Relaxed structures: CoGa2Al6

Films of CoGa2Al6 with (10-10) faces were cut to different thicknesses. Each has the bulk's composition, and bare surfaces. Indices refer to the conventional cell of the ordered crystal (P-62m). The in-plane lattice was held at the bulk's, and all atoms relaxed.

CoGa2Al6 (P-62m), relaxed in PBEsol:
{"group": "P-62m", "cell": {"a": 6.837, "c": 3.46}, "sites": [["Al", "3f", 0, 0.6353, 0], ["Al", "3g", 0, 0.2473, 0.5], ["Co", "1a", 0, 0, 0], ["Ga", "2d", "1/3", "2/3", 0.5]]}

CoGa2Al6 (P-62m), relaxed in r2SCAN+rVV10:
{"group": "P-62m", "cell": {"a": 6.822, "c": 3.455}, "sites": [["Al", "3f", 0, 0.6366, 0], ["Al", "3g", 0, 0.2471, 0.5], ["Co", "1a", 0, 0, 0], ["Ga", "2d", "1/3", "2/3", 0.5]]}

The (10-10) surface of CoGa2Al6 (P-62m), 5.9 Å film, relaxed in r2SCAN:
9
Lattice="6.8329 0 0 0 3.4665 0 0 0 17.3309" pbc="T T F"
Al 2.011 0 6.627
Ga 0.008 1.733 6.554
Al 4.325 1.733 7.227
Co 3.469 0 8.665
Al 6.057 0 8.665
Al 1.701 1.733 8.665
Al 4.325 1.733 10.104
Al 2.011 0 10.704
Ga 0.008 1.733 10.777

The (10-10) surface of CoGa2Al6 (P-62m), 5.9 Å film, relaxed in PBEsol:
9
Lattice="6.8374 0 0 0 3.4604 0 0 0 17.3309" pbc="T T F"
Al 2.037 0 6.602
Ga 0.012 1.73 6.562
Al 4.311 1.73 7.202
Co 3.469 0 8.665
Al 6.042 0 8.665
Al 1.701 1.73 8.665
Al 4.311 1.73 10.129
Al 2.037 0 10.728
Ga 0.012 1.73 10.768

The (10-10) surface of CoGa2Al6 (P-62m), 5.9 Å film, relaxed in r2SCAN+rVV10:
9
Lattice="6.8222 0 0 0 3.4545 0 0 0 17.3309" pbc="T T F"
Al 2.013 0 6.62
Ga 0.008 1.727 6.555
Al 4.316 1.727 7.221
Co 3.464 0 8.665
Al 6.046 0 8.665
Al 1.693 1.727 8.665
Al 4.316 1.727 10.11
Al 2.013 0 10.711
Ga 0.008 1.727 10.776

The (10-10) surface of CoGa2Al6 (P-62m), 11.8 Å film, relaxed in r2SCAN:
18
Lattice="6.8329 0 0 0 3.4665 0 0 0 23.252" pbc="T T F"
Ga 6.803 1.733 6.541
Al 1.929 0 6.679
Al 4.317 1.733 7.17
Co 3.453 0 8.586
Al 5.988 0 8.67
Al 1.726 1.733 8.716
Al 4.293 1.733 10.058
Ga 0.025 1.733 10.68
Al 2.215 0 10.806
Al 5.631 0 12.446
Ga 3.441 1.733 12.572
Al 0.877 1.733 13.194
Al 5.142 1.733 14.536
Al 2.571 0 14.582
Co 0.036 0 14.666
Al 0.901 1.733 16.082
Al 5.345 0 16.573
Ga 3.386 1.733 16.711

The (10-10) surface of CoGa2Al6 (P-62m), 11.8 Å film, relaxed in PBEsol:
18
Lattice="6.8374 0 0 0 3.4604 0 0 0 23.252" pbc="T T F"
Al 1.973 0 6.643
Ga 6.814 1.73 6.555
Al 4.307 1.73 7.15
Co 3.452 0 8.598
Al 5.982 0 8.674
Al 1.727 1.73 8.706
Al 4.292 1.73 10.071
Ga 0.02 1.73 10.672
Al 2.201 0 10.821
Al 5.62 0 12.431
Ga 3.439 1.73 12.58
Al 0.874 1.73 13.181
Al 5.146 1.73 14.546
Al 2.563 0 14.578
Co 0.033 0 14.654
Al 0.888 1.73 16.102
Al 5.392 0 16.609
Ga 3.395 1.73 16.697

The (10-10) surface of CoGa2Al6 (P-62m), 11.8 Å film, relaxed in r2SCAN+rVV10:
18
Lattice="6.8222 0 0 0 3.4545 0 0 0 23.252" pbc="T T F"
Ga 6.792 1.727 6.552
Al 1.943 0 6.67
Al 4.306 1.727 7.166
Co 3.447 0 8.597
Al 5.975 0 8.677
Al 1.721 1.727 8.716
Al 4.286 1.727 10.068
Ga 0.024 1.727 10.679
Al 2.206 0 10.813
Al 5.617 0 12.439
Ga 3.435 1.727 12.573
Al 0.875 1.727 13.185
Al 5.132 1.727 14.536
Al 2.563 0 14.575
Co 0.036 0 14.655
Al 0.895 1.727 16.086
Al 5.354 0 16.582
Ga 3.381 1.727 16.7

The (10-10) surface of CoGa2Al6 (P-62m), 17.8 Å film, relaxed in r2SCAN:
27
Lattice="6.8329 0 0 0 3.4665 0 0 0 29.1731" pbc="T T F"
Ga 6.796 1.733 6.544
Al 1.916 0 6.68
Al 4.309 1.733 7.189
Co 3.442 0 8.595
Al 5.986 0 8.686
Al 1.707 1.733 8.719
Al 4.276 1.733 10.073
Ga 0.01 1.733 10.664
Al 2.207 0 10.823
Al 5.611 0 12.443
Ga 3.443 1.733 12.588
Al 0.862 1.733 13.136
Co 0.019 0 14.587
Al 2.517 0 14.587
Al 5.163 1.733 14.587
Al 0.862 1.733 16.037
Ga 3.443 1.733 16.585
Al 5.611 0 16.73
Al 2.207 0 18.35
Ga 0.01 1.733 18.509
Al 4.276 1.733 19.1
Al 5.986 0 20.487
Al 1.707 1.733 20.454
Co 3.442 0 20.578
Al 4.309 1.733 21.984
Al 1.916 0 22.493
Ga 6.796 1.733 22.629

The (10-10) surface of CoGa2Al6 (P-62m), 17.8 Å film, relaxed in PBEsol:
27
Lattice="6.8374 0 0 0 3.4604 0 0 0 29.1731" pbc="T T F"
Ga 6.808 1.73 6.549
Al 1.959 0 6.639
Al 4.298 1.73 7.161
Co 3.441 0 8.603
Al 5.982 0 8.679
Al 1.707 1.73 8.704
Al 4.277 1.73 10.078
Ga 0.007 1.73 10.654
Al 2.192 0 10.83
Al 5.609 0 12.426
Ga 3.444 1.73 12.587
Al 0.864 1.73 13.128
Co 0.018 0 14.587
Al 2.532 0 14.587
Al 5.16 1.73 14.587
Al 0.864 1.73 16.045
Ga 3.444 1.73 16.587
Al 5.609 0 16.747
Al 2.192 0 18.344
Ga 0.007 1.73 18.519
Al 4.277 1.73 19.095
Al 5.982 0 20.495
Al 1.707 1.73 20.469
Co 3.441 0 20.57
Al 4.298 1.73 22.012
Al 1.959 0 22.534
Ga 6.808 1.73 22.624

The (10-10) surface of CoGa2Al6 (P-62m), 17.8 Å film, relaxed in r2SCAN+rVV10:
27
Lattice="6.8222 0 0 0 3.4545 0 0 0 29.1731" pbc="T T F"
Ga 6.786 1.727 6.553
Al 1.928 0 6.674
Al 4.298 1.727 7.186
Co 3.436 0 8.608
Al 5.974 0 8.691
Al 1.701 1.727 8.722
Al 4.27 1.727 10.083
Ga 0.009 1.727 10.667
Al 2.197 0 10.831
Al 5.6 0 12.441
Ga 3.438 1.727 12.591
Al 0.863 1.727 13.133
Co 0.02 0 14.587
Al 2.519 0 14.587
Al 5.151 1.727 14.587
Al 0.863 1.727 16.04
Ga 3.438 1.727 16.583
Al 5.6 0 16.732
Al 2.197 0 18.342
Ga 0.009 1.727 18.506
Al 4.27 1.727 19.09
Al 5.974 0 20.482
Al 1.701 1.727 20.451
Co 3.436 0 20.565
Al 4.298 1.727 21.987
Al 1.928 0 22.499
Ga 6.786 1.727 22.62
